Relaxed structures: Ta8Al

In Ta8Al, a fraction x of the Al atoms was replaced by Ga. Every composition used one cell of 18 atoms with 2 of these sites, and the atoms and the lattice relaxed.

Ta8Al (C2/m), relaxed in PBEsol (GPAW) (doubtful: the k-mesh, or the interpolation on it, may be too coarse):
{"group": "C2/m", "cell": {"a": 10.406, "b": 9.527, "c": 3.358, "beta": 108.8}, "sites": [["Al", "2a", 0, 0, 0], ["Ta", "4g", 0, 0.328, 0], ["Ta", "4i", 0.1653, 0.5, 0.6651], ["Ta", "8j", 0.1672, 0.1651, 0.6671]]}

Ta8Ga (Immm), relaxed in PBEsol (GPAW) (doubtful: the k-mesh, or the interpolation on it, may be too coarse):
{"group": "Immm", "cell": {"a": 3.369, "b": 9.504, "c": 9.798}, "sites": [["Ga", "2a", 0, 0, 0], ["Ta", "4g", 0, 0.3284, 0], ["Ta", "4i", 0, 0, 0.3347], ["Ta", "8l", 0, 0.3356, 0.3338]]}
